Relaxed structures from a DFT study of Fe on Al's site in AlN (P63mc)

They can include metastable forms, forms that only their symmetry keeps from distorting, and reference structures, such as a clean host or a free molecule. Many lattices were held, and may come from another functional.

A supercell with the defect (35 Al, 1 Fe and 36 N atoms, charge +1, net moment 4 μB), relaxed in r2SCAN:
72
Lattice="9.3154 0 0 4.6577 8.0673 0 0 0 9.952" pbc="T T T"
Al 3.13 1.807 0.017
Al 6.186 1.808 0.017
Al 4.658 4.482 0.009
Al 7.738 4.496 0.017
Al 10.893 4.496 0.017
Al 6.21 7.143 0.017
Al 12.421 7.143 0.017
Al 9.316 7.171 0.01
N 3.108 1.794 1.908
N 6.203 1.794 1.908
N 9.313 1.79 1.866
N 4.655 4.48 1.907
N 7.755 4.482 1.908
N 10.871 4.482 1.908
N 6.207 7.163 1.908
N 9.313 7.169 1.909
N 12.418 7.163 1.908
Al 1.593 0.873 2.489
Al 4.658 0.893 2.503
Al 7.722 0.873 2.489
Al 3.11 3.588 2.504
Al 6.205 3.588 2.504
Al 9.315 3.632 2.489
Al 4.657 6.268 2.505
Al 7.766 6.276 2.503
Al 10.865 6.276 2.503
N 1.547 0.903 4.381
N 4.66 0.898 4.398
N 7.774 0.903 4.381
N 3.108 3.588 4.399
N 6.212 3.588 4.399
N 9.318 3.578 4.381
N 4.66 6.276 4.399
N 7.765 6.277 4.398
N 10.87 6.277 4.398
Al 3.108 1.796 4.983
Al 6.208 1.796 4.983
Al 9.316 1.793 4.988
Al 4.658 4.482 4.988
Al 7.759 4.482 4.983
Al 10.872 4.482 4.983
Al 6.209 7.167 4.983
Al 9.316 7.171 4.989
Al 12.422 7.167 4.983
N 3.1 1.79 6.885
N 6.211 1.79 6.885
N 9.313 1.791 6.897
N 4.655 4.48 6.885
N 7.763 4.478 6.885
N 10.863 4.478 6.885
N 6.207 7.172 6.885
N 9.313 7.169 6.886
N 12.419 7.172 6.885
Al 1.557 0.894 7.456
Al 4.658 0.893 7.471
Al 7.758 0.894 7.456
Al 3.107 3.586 7.47
Al 6.208 3.587 7.47
Al 9.315 3.591 7.456
Al 4.657 6.272 7.47
Al 7.765 6.276 7.471
Al 10.865 6.276 7.471
N 1.587 0.88 9.388
N 4.66 0.898 9.37
N 7.733 0.88 9.387
N 3.109 3.588 9.37
N 6.211 3.588 9.37
N 9.318 3.625 9.387
N 4.66 6.275 9.37
N 7.765 6.277 9.37
N 10.87 6.277 9.37
Fe 9.316 1.793 9.94

A supercell with the defect (95 Al, 1 Fe and 96 N atoms, charge +1, net moment 4 μB), relaxed in r2SCAN:
192
Lattice="12.4205 0 0 6.2102 10.7565 0 0 0 14.928" pbc="T T T"
Al 3.136 1.807 0.014
Al 6.21 1.795 0.008
Al 9.284 1.807 0.014
Al 4.665 4.486 0.008
Al 7.756 4.486 0.008
Al 10.84 4.502 0.014
Al 14.001 4.502 0.015
Al 6.21 7.163 0.008
Al 9.314 7.17 0.008
Al 12.42 7.174 0.009
Al 15.527 7.17 0.008
Al 7.766 9.826 0.013
Al 17.075 9.826 0.013
Al 10.87 9.858 0.008
Al 13.97 9.858 0.008
N 3.112 1.796 1.905
N 6.21 1.794 1.906
N 9.308 1.796 1.905
N 12.42 1.794 1.86
N 4.658 4.482 1.906
N 7.761 4.482 1.906
N 10.861 4.487 1.905
N 13.979 4.486 1.905
N 6.21 7.169 1.906
N 9.313 7.17 1.906
N 12.42 7.17 1.907
N 15.527 7.17 1.906
N 7.763 9.852 1.904
N 10.867 9.86 1.907
N 13.973 9.86 1.907
N 17.077 9.852 1.904
Al 1.596 0.872 2.485
Al 4.667 0.894 2.501
Al 7.754 0.894 2.501
Al 10.825 0.872 2.485
Al 3.113 3.59 2.503
Al 6.21 3.587 2.5
Al 9.308 3.59 2.503
Al 12.42 3.636 2.486
Al 4.659 6.274 2.5
Al 7.762 6.274 2.5
Al 10.865 6.284 2.501
Al 13.975 6.284 2.501
Al 6.21 8.955 2.502
Al 9.322 8.957 2.5
Al 12.421 8.964 2.498
Al 15.519 8.957 2.5
N 1.544 0.902 4.374
N 4.657 0.897 4.396
N 7.765 0.897 4.396
N 10.877 0.902 4.374
N 3.106 3.586 4.395
N 6.211 3.586 4.396
N 9.316 3.586 4.395
N 12.421 3.576 4.374
N 4.658 6.275 4.396
N 7.763 6.275 4.396
N 10.869 6.274 4.396
N 13.973 6.274 4.396
N 6.211 8.964 4.395
N 9.315 8.965 4.395
N 12.421 8.964 4.395
N 15.527 8.965 4.395
Al 3.107 1.795 4.985
Al 6.21 1.794 4.988
Al 9.313 1.795 4.985
Al 12.42 1.793 4.992
Al 4.659 4.483 4.988
Al 7.761 4.483 4.988
Al 10.865 4.482 4.985
Al 13.976 4.482 4.985
Al 6.21 7.169 4.988
Al 9.314 7.171 4.989
Al 12.42 7.172 4.988
Al 15.526 7.171 4.988
Al 7.761 9.857 4.985
Al 10.869 9.86 4.988
Al 13.972 9.86 4.988
Al 17.08 9.857 4.985
N 3.101 1.79 6.882
N 6.21 1.792 6.885
N 9.319 1.791 6.882
N 12.42 1.792 6.884
N 4.656 4.481 6.885
N 7.763 4.481 6.885
N 10.871 4.479 6.882
N 13.969 4.479 6.882
N 6.21 7.172 6.885
N 9.315 7.171 6.885
N 12.42 7.17 6.885
N 15.525 7.171 6.885
N 7.762 9.864 6.882
N 10.867 9.86 6.885
N 13.973 9.86 6.885
N 17.078 9.864 6.882
Al 1.553 0.896 7.479
Al 4.658 0.896 7.473
Al 7.763 0.896 7.473
Al 10.868 0.896 7.479
Al 3.105 3.585 7.473
Al 6.21 3.585 7.474
Al 9.316 3.585 7.473
Al 12.42 3.586 7.479
Al 4.658 6.275 7.474
Al 7.763 6.275 7.474
Al 10.868 6.275 7.473
Al 13.972 6.275 7.473
Al 6.21 8.964 7.473
Al 9.316 8.964 7.473
Al 12.421 8.964 7.474
Al 15.525 8.964 7.473
N 1.552 0.897 9.381
N 4.657 0.897 9.373
N 7.764 0.897 9.373
N 10.87 0.897 9.381
N 3.104 3.585 9.374
N 6.211 3.586 9.372
N 9.317 3.585 9.374
N 12.421 3.584 9.381
N 4.658 6.275 9.372
N 7.763 6.275 9.372
N 10.868 6.274 9.373
N 13.973 6.274 9.373
N 6.211 8.965 9.374
N 9.315 8.965 9.373
N 12.421 8.964 9.372
N 15.527 8.965 9.373
Al 3.108 1.793 9.96
Al 6.21 1.793 9.958
Al 9.312 1.793 9.96
Al 12.42 1.793 9.961
Al 4.659 4.483 9.958
Al 7.761 4.483 9.958
Al 10.866 4.484 9.96
Al 13.975 4.484 9.96
Al 6.21 7.169 9.958
Al 9.315 7.171 9.958
Al 12.42 7.172 9.959
Al 15.526 7.17 9.958
Al 7.764 9.857 9.96
Al 10.868 9.86 9.959
Al 13.972 9.86 9.959
Al 17.077 9.857 9.96
N 3.104 1.793 11.866
N 6.21 1.793 11.858
N 9.315 1.793 11.866
N 12.42 1.792 11.88
N 4.657 4.481 11.858
N 7.762 4.482 11.859
N 10.867 4.481 11.867
N 13.973 4.481 11.866
N 6.21 7.17 11.858
N 9.315 7.17 11.858
N 12.42 7.17 11.859
N 15.526 7.17 11.858
N 7.762 9.859 11.866
N 10.867 9.86 11.859
N 13.973 9.86 11.859
N 17.078 9.859 11.866
Al 1.559 0.892 12.429
Al 4.663 0.894 12.446
Al 7.758 0.894 12.446
Al 10.862 0.892 12.428
Al 3.111 3.588 12.447
Al 6.21 3.586 12.445
Al 9.31 3.589 12.447
Al 12.421 3.592 12.429
Al 4.658 6.274 12.445
Al 7.763 6.274 12.445
Al 10.868 6.28 12.446
Al 13.973 6.28 12.446
Al 6.21 8.957 12.446
Al 9.32 8.96 12.446
Al 12.421 8.964 12.446
Al 15.521 8.96 12.446
N 4.663 0.895 14.346
N 7.758 0.895 14.346
N 3.109 3.588 14.347
N 6.211 3.585 14.346
N 9.312 3.588 14.347
N 4.658 6.275 14.346
N 7.764 6.275 14.346
N 10.867 6.28 14.346
N 13.975 6.28 14.346
N 6.211 8.959 14.347
N 9.32 8.96 14.345
N 12.421 8.964 14.346
N 15.522 8.96 14.346
N 1.588 0.876 14.362
N 10.833 0.876 14.362
N 12.421 3.626 14.364
Fe 12.42 1.793 14.91

A supercell with the defect (35 Al, 1 Fe and 36 N atoms, charge +1, net moment 4 μB), relaxed in HSE06 with r2SCAN's correction to the forces for the k-mesh:
72
Lattice="9.3133 0 0 4.6567 8.0656 0 0 0 9.9491" pbc="T T T"
Al 3.13 1.806 0.015
Al 6.184 1.806 0.015
Al 4.657 4.481 0.007
Al 7.737 4.496 0.015
Al 10.89 4.496 0.015
Al 6.21 7.141 0.015
Al 12.417 7.141 0.015
Al 9.314 7.17 0.009
N 3.108 1.794 1.907
N 6.2 1.794 1.907
N 9.311 1.79 1.884
N 4.654 4.479 1.905
N 7.752 4.482 1.907
N 10.869 4.482 1.907
N 6.206 7.16 1.907
N 9.311 7.167 1.908
N 12.415 7.16 1.907
Al 1.6 0.868 2.49
Al 4.656 0.893 2.502
Al 7.713 0.868 2.49
Al 3.11 3.588 2.503
Al 6.203 3.588 2.503
Al 9.313 3.64 2.49
Al 4.656 6.266 2.503
Al 7.764 6.275 2.502
Al 10.862 6.275 2.502
N 1.546 0.903 4.38
N 4.659 0.898 4.396
N 7.772 0.903 4.38
N 3.107 3.587 4.397
N 6.211 3.587 4.397
N 9.316 3.577 4.38
N 4.659 6.275 4.397
N 7.764 6.276 4.396
N 10.868 6.276 4.396
Al 3.108 1.796 4.981
Al 6.206 1.796 4.981
Al 9.314 1.793 4.988
Al 4.657 4.481 4.987
Al 7.756 4.482 4.981
Al 10.871 4.482 4.981
Al 6.207 7.165 4.981
Al 9.314 7.17 4.987
Al 12.42 7.165 4.981
N 3.099 1.789 6.883
N 6.209 1.789 6.883
N 9.311 1.79 6.896
N 4.654 4.479 6.882
N 7.761 4.477 6.883
N 10.861 4.477 6.883
N 6.206 7.17 6.883
N 9.311 7.167 6.883
N 12.416 7.17 6.883
Al 1.558 0.893 7.455
Al 4.656 0.893 7.468
Al 7.755 0.893 7.455
Al 3.106 3.586 7.467
Al 6.207 3.586 7.467
Al 9.313 3.591 7.455
Al 4.656 6.271 7.467
Al 7.764 6.275 7.468
Al 10.863 6.275 7.468
N 1.587 0.88 9.387
N 4.659 0.898 9.366
N 7.731 0.88 9.387
N 3.108 3.588 9.367
N 6.21 3.588 9.367
N 9.316 3.624 9.387
N 4.659 6.274 9.367
N 7.764 6.276 9.366
N 10.867 6.276 9.366
Fe 9.314 1.793 9.93

A supercell with the defect (35 Al, 1 Fe and 36 N atoms, charge +1, net moment 4 μB), relaxed in PBEsol with r2SCAN's correction to the forces for the k-mesh:
72
Lattice="9.3391 0 0 4.6695 8.0879 0 0 0 9.9644" pbc="T T T"
Al 3.136 1.814 0.016
Al 6.204 1.814 0.016
Al 4.67 4.494 0.008
Al 7.758 4.505 0.016
Al 10.921 4.505 0.016
Al 6.224 7.162 0.016
Al 9.339 7.19 0.01
Al 12.455 7.162 0.016
N 9.336 1.795 1.843
N 3.115 1.799 1.911
N 6.218 1.799 1.911
N 4.667 4.491 1.91
N 7.774 4.493 1.911
N 10.899 4.493 1.911
N 6.222 7.18 1.911
N 9.336 7.187 1.912
N 12.45 7.18 1.911
Al 1.592 0.878 2.486
Al 4.669 0.895 2.506
Al 7.746 0.878 2.486
Al 3.118 3.597 2.508
Al 6.221 3.597 2.508
Al 9.339 3.636 2.486
Al 4.669 6.285 2.508
Al 7.785 6.292 2.506
Al 10.892 6.292 2.506
N 1.55 0.907 4.385
N 4.672 0.901 4.406
N 7.795 0.907 4.385
N 3.116 3.597 4.406
N 6.229 3.597 4.406
N 9.342 3.586 4.385
N 4.672 6.293 4.406
N 7.785 6.293 4.406
N 10.898 6.293 4.406
Al 3.114 1.8 4.988
Al 6.226 1.8 4.988
Al 9.339 1.798 4.993
Al 4.67 4.494 4.993
Al 7.78 4.493 4.988
Al 10.898 4.493 4.988
Al 6.225 7.188 4.988
Al 9.339 7.19 4.995
Al 12.454 7.188 4.988
N 3.106 1.793 6.896
N 6.227 1.793 6.896
N 9.336 1.795 6.906
N 4.667 4.491 6.893
N 7.783 4.488 6.896
N 10.889 4.488 6.896
N 6.223 7.191 6.896
N 9.336 7.187 6.896
N 12.45 7.191 6.896
Al 1.559 0.897 7.468
Al 4.669 0.895 7.479
Al 7.78 0.897 7.468
Al 3.115 3.595 7.478
Al 6.224 3.595 7.478
Al 9.339 3.597 7.468
Al 4.669 6.288 7.478
Al 7.785 6.292 7.479
Al 10.892 6.292 7.479
N 1.581 0.889 9.408
N 4.672 0.901 9.382
N 7.764 0.889 9.408
N 3.118 3.598 9.381
N 6.227 3.598 9.381
N 9.342 3.622 9.408
N 4.672 6.291 9.381
N 7.786 6.293 9.382
N 10.898 6.293 9.382
Fe 9.339 1.798 9.952
